Orthorhombic Sc2CoNiZn2 from first principles

This crystal was derived from ScCoZn (Imma) by making a 1 + 1 superlattice of Co and Ni (001) planes (on the ordered crystal's own axes).

Method
We optimised the atoms and lattice with plane-wave r2SCAN in VASP, keeping the symmetry. For comparison we relaxed it with PBEsol (VASP) and the machine-learned potential MACE-MPA-0.

Computing times, on virtual CPUs of a shared Intel Xeon server
Method | k-points | One run
r2SCAN (VASP) | 6×6×5 | not given
r2SCAN (GPAW) | 6×6×5 | 12 min on 8 CPUs
PBEsol (VASP) | 6×6×5 | not given
MGGAC (VASP) | 6×6×5 | not given
MACE-MPA-0 | n/a | under 1 s on 1 CPU
One run is the wall time to compute the 12-atom cell from scratch, at fixed geometry with those k-points, plus any analysis of its bands, orbitals and charges, which differs between methods.

The properties listed below are for a state with no moment on Co or Ni. The density of states is a broadened average over interpolated bands, and can be 20% or more from the value at the Fermi level itself.

Properties
Formation energy (eV/atom): r2SCAN gives −0.340, PBEsol gives −0.386, MACE-MPA-0 gives −0.361
Volume per atom (Å³): r2SCAN gives 14.75, PBEsol gives 14.44, MACE-MPA-0 gives 15.04
Bulk modulus (GPa): MACE-MPA-0 gives 105
Density of states within 0.4 eV of E_F (states/eV per atom): r2SCAN gives 0.79, PBEsol gives 0.85

It has no band gap in r2SCAN, and the states at the Fermi level are mainly Co d and Sc d.

Stability
At 0 K, MACE-MPA-0 finds no imaginary vibration in a supercell of 48 atoms.

Structure
The crystal is orthorhombic (Pmma). Its primitive cell in POSCAR format:
Sc2CoNiZn2
1.0
5.014 0 0
0 5.129 0
0 0 6.8835
Sc Ni Co Zn
4 2 2 4
Direct
0.5 0.25 0.1405
0 0.75 0.6274
0 0.25 0.3726
0.5 0.75 0.8595
0 0 0
0 0.5 0
0.5 0.5 0.5
0.5 0 0.5
0.7493 0.75 0.2493
0.2507 0.25 0.7507
0.2507 0.75 0.2493
0.7493 0.25 0.7507